Crystal record: Nb5WGa2 (P-4m2)

Nb5WGa2 was modelled from Mo3Ga (Pm-3n) by replacing Mo by W, then replacing 83.3% of the W by Nb in an ordered pattern.

The geometry is from r2SCAN (VASP, 450 eV cutoff) under symmetry constraints. Values from PBEsol (VASP) and the machine-learned potential SevenNet-l3i5 follow a separate relaxation.

Computing times, on virtual CPUs of a shared Intel Xeon server
Method | k-points | One run
r2SCAN (VASP) | 8×8×8 | 6.7 min on 2 CPUs
PBEsol (VASP) | 8×8×8 | 5.2 min on 1 CPU
LAK (VASP) | 8×8×8 | 5.1 min on 2 CPUs
SevenNet-l3i5 | n/a | under 1 s on 1 CPU
One run is the wall time to compute the 8-atom cell from scratch, at fixed geometry with those k-points, plus any analysis of its bands, orbitals and charges, which differs between methods.

The density of states is a broadened average over interpolated bands, and can be 20% or more from the value at the Fermi level itself.

The crystal is tetragonal (P-4m2). Its primitive cell in extended XYZ format, in Å:
8
Lattice="5.0918 0 0 0 5.0918 0 0 0 5.1916" pbc="T T T"
Ga 0 0 5.181
Ga 2.546 2.546 2.607
Nb 1.238 0 2.56
Nb 3.854 0 2.56
Nb 0 2.546 3.894
Nb 2.546 3.784 0.036
Nb 2.546 1.308 0.036
W 0 2.546 1.298

Property | r2SCAN | PBEsol | SevenNet-l3i5
Formation energy (eV/atom) | −0.189 | −0.171 | −0.176
Volume per atom (Å³) | 16.83 | 16.45 | 17.15
Bulk modulus (GPa) | n/a | n/a | 186
Density of states within 0.4 eV of E_F (states/eV per atom) | 1.06 | 1.13 | n/a

It has no band gap in r2SCAN, and the states at the Fermi level are mainly Nb d.

At 0 K, SevenNet-l3i5 finds no imaginary vibration in a supercell of 64 atoms. Its r2SCAN energy of mixing from W3Ga and Nb3Ga in the Pm-3n structure is +4 meV/atom.